Relaxed structures: PtGeTe

Superlattices of PtGeTe and PtGeSe were built with (001) interfaces. Each has n planes of Te and then n of Se, and n was varied. Indices refer to the conventional cell of the ordered crystal (P213). Each stands free: its atoms and lattice relaxed, so the two kinds of layer share one in-plane lattice. The two pure crystals are given unstrained, in the same structure.

PtGeTe (P213), relaxed in HSE06 (VASP):
{"group": "P2_13", "cell": {"a": 6.26}, "sites": [["Ge", "4a", 0.1217, 0.8783, 0.3783], ["Pt", "4a", 0.013, 0.013, 0.013], ["Te", "4a", 0.123, 0.623, 0.877]]}

PtGeTe (P213), relaxed in PBEsol (GPAW):
{"group": "P2_13", "cell": {"a": 6.247}, "sites": [["Ge", "4a", 0.1224, 0.8776, 0.3776], ["Pt", "4a", 0.0136, 0.0136, 0.0136], ["Te", "4a", 0.124, 0.624, 0.876]]}

Pt2Ge2TeSe (P21), 2 + 2 superlattice, relaxed in PBEsol (GPAW):
{"group": "P2_1", "cell": {"a": 6.141, "b": 6.144, "c": 6.143, "beta": 91.02}, "sites": [["Ge", "2a", 0.1258, 0.6233, 0.8765], ["Ge", "2a", 0.3841, 0.3821, 0.3641], ["Pt", "2a", 0.0082, 0.4884, 0.2355], ["Pt", "2a", 0.4877, 0.509, 0.7436], ["Se", "2a", 0.3803, 0.1197, 0.8698], ["Te", "2a", 0.123, 0.8776, 0.3735]]}

Pt2Ge2TeSe (P21), 2 + 2 superlattice, relaxed in r2SCAN (VASP):
{"group": "P2_1", "cell": {"a": 6.184, "b": 6.188, "c": 6.185, "beta": 90.78}, "sites": [["Ge", "2a", 0.1242, 0.6221, 0.8748], ["Ge", "2a", 0.3856, 0.3836, 0.3628], ["Pt", "2a", 0.0103, 0.4871, 0.2349], ["Pt", "2a", 0.487, 0.5107, 0.7415], ["Se", "2a", 0.3806, 0.1185, 0.869], ["Te", "2a", 0.1219, 0.878, 0.3725]]}

Pt2Ge2TeSe (P21), 4 + 4 superlattice, relaxed in HSE06 (VASP):
{"group": "P2_1", "cell": {"a": 6.151, "b": 6.152, "c": 12.297, "beta": 90.05}, "sites": [["Ge", "2a", 0.1182, 0.8767, 0.3085], ["Ge", "2a", 0.1204, 0.8851, 0.822], ["Ge", "2a", 0.3803, 0.1178, 0.0671], ["Ge", "2a", 0.3806, 0.1204, 0.5634], ["Pt", "2a", 0.0047, 0.0096, 0.1261], ["Pt", "2a", 0.0153, 0.0111, 0.6339], ["Pt", "2a", 0.4863, 0.9845, 0.377], ["Pt", "2a", 0.4935, 0.9951, 0.8832], ["Se", "2a", 0.118, 0.6206, 0.0648], ["Se", "2a", 0.3837, 0.3822, 0.8175], ["Te", "2a", 0.1229, 0.62, 0.5644], ["Te", "2a", 0.3758, 0.3768, 0.3116]]}

Pt2Ge2TeSe (P21), 4 + 4 superlattice, relaxed in PBEsol (GPAW):
{"group": "P2_1", "cell": {"a": 6.142, "b": 6.143, "c": 12.281, "beta": 90.05}, "sites": [["Ge", "2a", 0.1188, 0.8755, 0.3078], ["Ge", "2a", 0.1218, 0.8842, 0.8216], ["Ge", "2a", 0.3789, 0.1198, 0.0666], ["Ge", "2a", 0.38, 0.1206, 0.5629], ["Pt", "2a", 0.0045, 0.0102, 0.1261], ["Pt", "2a", 0.016, 0.011, 0.6341], ["Pt", "2a", 0.4859, 0.9835, 0.3771], ["Pt", "2a", 0.4934, 0.9957, 0.8834], ["Se", "2a", 0.119, 0.6222, 0.0644], ["Se", "2a", 0.3828, 0.3815, 0.8173], ["Te", "2a", 0.1236, 0.6201, 0.5639], ["Te", "2a", 0.375, 0.3758, 0.3111]]}

Pt2Ge2TeSe (P21), 4 + 4 superlattice, relaxed in r2SCAN (VASP):
{"group": "P2_1", "cell": {"a": 6.185, "b": 6.186, "c": 12.364, "beta": 90.06}, "sites": [["Ge", "2a", 0.1183, 0.8772, 0.3086], ["Ge", "2a", 0.1201, 0.8851, 0.8221], ["Ge", "2a", 0.3804, 0.121, 0.5639], ["Ge", "2a", 0.3806, 0.1168, 0.067], ["Pt", "2a", 0.0068, 0.0112, 0.1268], ["Pt", "2a", 0.0163, 0.0126, 0.6346], ["Pt", "2a", 0.4849, 0.9842, 0.3781], ["Pt", "2a", 0.4918, 0.9923, 0.8839], ["Se", "2a", 0.1179, 0.62, 0.0647], ["Se", "2a", 0.3835, 0.382, 0.8177], ["Te", "2a", 0.1229, 0.6203, 0.5646], ["Te", "2a", 0.376, 0.3772, 0.3115]]}

PtGeSe (P213), relaxed in PBEsol (GPAW):
{"group": "P2_13", "cell": {"a": 6.025}, "sites": [["Ge", "4a", 0.1184, 0.8816, 0.3816], ["Pt", "4a", 0.0064, 0.0064, 0.0064], ["Se", "4a", 0.1189, 0.6189, 0.8811]]}

PtGeSe (P213), relaxed in r2SCAN (VASP):
{"group": "P2_13", "cell": {"a": 6.061}, "sites": [["Ge", "4a", 0.1169, 0.8831, 0.3831], ["Pt", "4a", 0.0081, 0.0081, 0.0081], ["Se", "4a", 0.1181, 0.6181, 0.8819]]}
